Relaxed structures: CoPt3

In CoPt3, one Co atom in 8 was replaced by Ti, V or Cr. All runs used one cell of 32 atoms, in which the atoms and the lattice relaxed.

CoPt3 (Pm-3m), spin-polarized, relaxed in HSE12 (doubtful):
{"group": "Pm-3m", "cell": {"a": 3.888}, "sites": [["Co", "1a", 0, 0, 0], ["Pt", "3c", 0, 0.5, 0.5]]}

Ti substituting for Co in CoPt3 (Pm-3m), 1 in 8, spin-polarized, relaxed in PBEsol:
{"group": "Pm-3m", "cell": {"a": 7.68}, "sites": [["Co", "1b", 0.5, 0.5, 0.5], ["Co", "3c", 0, 0.5, 0.5], ["Co", "3d", 0, 0, 0.5], ["Pt", "12i", 0, 0.2506, 0.2506], ["Pt", "12j", 0.2503, 0.2503, 0.5], ["Ti", "1a", 0, 0, 0]]}

Ti substituting for Co in CoPt3 (Pm-3m), 1 in 8, spin-polarized, relaxed in HSE06:
{"group": "Pm-3m", "cell": {"a": 7.768}, "sites": [["Co", "1b", 0.5, 0.5, 0.5], ["Co", "3c", 0, 0.5, 0.5], ["Co", "3d", 0, 0, 0.5], ["Pt", "12i", 0, 0.2494, 0.2494], ["Pt", "12j", 0.2499, 0.2499, 0.5], ["Ti", "1a", 0, 0, 0]]}

Ti substituting for Co in CoPt3 (Pm-3m), 1 in 8, spin-polarized, relaxed in HSE12 (doubtful):
{"group": "Pm-3m", "cell": {"a": 7.781}, "sites": [["Co", "1b", 0.5, 0.5, 0.5], ["Co", "3c", 0, 0.5, 0.5], ["Co", "3d", 0, 0, 0.5], ["Pt", "12i", 0, 0.2493, 0.2493], ["Pt", "12j", 0.2498, 0.2498, 0.5], ["Ti", "1a", 0, 0, 0]]}

V substituting for Co in CoPt3 (Pm-3m), 1 in 8, spin-polarized, relaxed in PBEsol (doubtful):
{"group": "Pm-3m", "cell": {"a": 7.668}, "sites": [["Co", "1b", 0.5, 0.5, 0.5], ["Co", "3c", 0, 0.5, 0.5], ["Co", "3d", 0, 0, 0.5], ["Pt", "12i", 0, 0.2495, 0.2495], ["Pt", "12j", 0.2501, 0.2501, 0.5], ["V", "1a", 0, 0, 0]]}

V substituting for Co in CoPt3 (Pm-3m), 1 in 8, spin-polarized, relaxed in HSE06 (doubtful):
{"group": "Pm-3m", "cell": {"a": 7.764}, "sites": [["Co", "1b", 0.5, 0.5, 0.5], ["Co", "3c", 0, 0.5, 0.5], ["Co", "3d", 0, 0, 0.5], ["Pt", "12i", 0, 0.2495, 0.2495], ["Pt", "12j", 0.2502, 0.2502, 0.5], ["V", "1a", 0, 0, 0]]}

V substituting for Co in CoPt3 (Pm-3m), 1 in 8, spin-polarized, relaxed in HSE12 (doubtful):
{"group": "Pm-3m", "cell": {"a": 7.778}, "sites": [["Co", "1b", 0.5, 0.5, 0.5], ["Co", "3c", 0, 0.5, 0.5], ["Co", "3d", 0, 0, 0.5], ["Pt", "12i", 0, 0.2497, 0.2497], ["Pt", "12j", 0.2502, 0.2502, 0.5], ["V", "1a", 0, 0, 0]]}

Cr substituting for Co in CoPt3 (Pm-3m), 1 in 8, spin-polarized, relaxed in PBEsol:
{"group": "Pm-3m", "cell": {"a": 7.672}, "sites": [["Co", "1b", 0.5, 0.5, 0.5], ["Co", "3c", 0, 0.5, 0.5], ["Co", "3d", 0, 0, 0.5], ["Cr", "1a", 0, 0, 0], ["Pt", "12i", 0, 0.2502, 0.2502], ["Pt", "12j", 0.2502, 0.2502, 0.5]]}

Cr substituting for Co in CoPt3 (Pm-3m), 1 in 8, spin-polarized, relaxed in HSE06:
{"group": "Pm-3m", "cell": {"a": 7.764}, "sites": [["Co", "1b", 0.5, 0.5, 0.5], ["Co", "3c", 0, 0.5, 0.5], ["Co", "3d", 0, 0, 0.5], ["Cr", "1a", 0, 0, 0], ["Pt", "12i", 0, 0.2505, 0.2505], ["Pt", "12j", 0.2502, 0.2502, 0.5]]}

Cr substituting for Co in CoPt3 (Pm-3m), 1 in 8, spin-polarized, relaxed in HSE12 (doubtful):
{"group": "Pm-3m", "cell": {"a": 7.78}, "sites": [["Co", "1b", 0.5, 0.5, 0.5], ["Co", "3c", 0, 0.5, 0.5], ["Co", "3d", 0, 0, 0.5], ["Cr", "1a", 0, 0, 0], ["Pt", "12i", 0, 0.2506, 0.2506], ["Pt", "12j", 0.2501, 0.2501, 0.5]]}
